Relaxed structures: Ni4TeS3

A uniaxial stress strained Ni4TeS3 along [100]. Positive strain is tensile. Indices refer to the conventional cell of the ordered crystal (Pm). The atoms and the rest of the lattice relaxed, so that the only stress is the imposed one.

Ni4TeS3 (Pm), -0.75% uniaxial strain along [100], relaxed in r2SCAN+rVV10:
{"group": "Pm", "cell": {"a": 6.213, "b": 3.639, "c": 6.378, "beta": 109.39}, "sites": [["Ni", "1a", 0.1487, 0, 0.3853], ["Ni", "1a", 0.8789, 0, 0.6309], ["Ni", "1b", 0.3734, 0.5, 0.6354], ["Ni", "1b", 0.6135, 0.5, 0.3903], ["S", "1a", 0.25, 0, 0.749], ["S", "1b", 0.248, 0.5, 0.2611], ["S", "1b", 0.7544, 0.5, 0.7498], ["Te", "1a", 0.733, 0, 0.1983]]}

Ni4TeS3 (Pm), -0.75% uniaxial strain along [100], relaxed in rVV10:
{"group": "Pm", "cell": {"a": 6.336, "b": 3.709, "c": 6.474, "beta": 109.64}, "sites": [["Ni", "1a", 0.1482, 0, 0.3841], ["Ni", "1a", 0.88, 0, 0.6328], ["Ni", "1b", 0.3739, 0.5, 0.6367], ["Ni", "1b", 0.613, 0.5, 0.3897], ["S", "1a", 0.2507, 0, 0.7498], ["S", "1b", 0.2475, 0.5, 0.2605], ["S", "1b", 0.7554, 0.5, 0.7506], ["Te", "1a", 0.7314, 0, 0.1958]]}

Ni4TeS3 (Pm), +0.75% uniaxial strain along [100], relaxed in r2SCAN+rVV10:
{"group": "Pm", "cell": {"a": 6.307, "b": 3.615, "c": 6.384, "beta": 109.83}, "sites": [["Ni", "1a", 0.1463, 0, 0.3849], ["Ni", "1a", 0.8808, 0, 0.6313], ["Ni", "1b", 0.376, 0.5, 0.6358], ["Ni", "1b", 0.6113, 0.5, 0.3897], ["S", "1a", 0.2486, 0, 0.7479], ["S", "1b", 0.2493, 0.5, 0.262], ["S", "1b", 0.7539, 0.5, 0.7491], ["Te", "1a", 0.7338, 0, 0.1994]]}

Ni4TeS3 (Pm), +0.75% uniaxial strain along [100], relaxed in rVV10:
{"group": "Pm", "cell": {"a": 6.431, "b": 3.686, "c": 6.476, "beta": 110.08}, "sites": [["Ni", "1a", 0.146, 0, 0.3836], ["Ni", "1a", 0.8819, 0, 0.6332], ["Ni", "1b", 0.3763, 0.5, 0.6372], ["Ni", "1b", 0.6106, 0.5, 0.389], ["S", "1a", 0.2494, 0, 0.7489], ["S", "1b", 0.2487, 0.5, 0.2612], ["S", "1b", 0.7548, 0.5, 0.7499], ["Te", "1a", 0.7323, 0, 0.197]]}

Ni4TeS3 (Pm), +1.5% uniaxial strain along [100], relaxed in r2SCAN+rVV10:
{"group": "Pm", "cell": {"a": 6.354, "b": 3.603, "c": 6.387, "beta": 110.04}, "sites": [["Ni", "1a", 0.1451, 0, 0.3847], ["Ni", "1a", 0.8816, 0, 0.6314], ["Ni", "1b", 0.3772, 0.5, 0.636], ["Ni", "1b", 0.6102, 0.5, 0.3893], ["S", "1a", 0.2479, 0, 0.7475], ["S", "1b", 0.2501, 0.5, 0.2625], ["S", "1b", 0.7535, 0.5, 0.7487], ["Te", "1a", 0.7343, 0, 0.1999]]}

Ni4TeS3 (Pm), +1.5% uniaxial strain along [100], relaxed in rVV10:
{"group": "Pm", "cell": {"a": 6.477, "b": 3.674, "c": 6.479, "beta": 110.27}, "sites": [["Ni", "1a", 0.3665, 0, 0.1173], ["Ni", "1a", 0.6167, 0, 0.8551], ["Ni", "1b", 0.3626, 0.5, 0.6226], ["Ni", "1b", 0.6114, 0.5, 0.3905], ["S", "1a", 0.2515, 0, 0.7514], ["S", "1b", 0.2505, 0.5, 0.2455], ["S", "1b", 0.7383, 0.5, 0.7505], ["Te", "1a", 0.8025, 0, 0.2671]]}

Ni4TeS3 (Pm), +1.5% uniaxial strain along [100], other dimensions held, relaxed in r2SCAN+rVV10:
{"group": "Pm", "cell": {"a": 6.354, "b": 3.628, "c": 6.391, "beta": 109.9}, "sites": [["Ni", "1a", 0.1459, 0, 0.3845], ["Ni", "1a", 0.8811, 0, 0.6313], ["Ni", "1b", 0.3765, 0.5, 0.6361], ["Ni", "1b", 0.6105, 0.5, 0.3891], ["S", "1a", 0.2476, 0, 0.7463], ["S", "1b", 0.2504, 0.5, 0.2641], ["S", "1b", 0.7532, 0.5, 0.7472], ["Te", "1a", 0.7348, 0, 0.2014]]}

Ni4TeS3 (Pm), +1.5% uniaxial strain along [100], other dimensions held, relaxed in rVV10:
{"group": "Pm", "cell": {"a": 6.479, "b": 3.697, "c": 6.487, "beta": 110.15}, "sites": [["Ni", "1a", 0.1456, 0, 0.3833], ["Ni", "1a", 0.8822, 0, 0.6335], ["Ni", "1b", 0.3766, 0.5, 0.6373], ["Ni", "1b", 0.61, 0.5, 0.3884], ["S", "1a", 0.2483, 0, 0.7472], ["S", "1b", 0.2499, 0.5, 0.2635], ["S", "1b", 0.7541, 0.5, 0.7481], ["Te", "1a", 0.7333, 0, 0.1988]]}
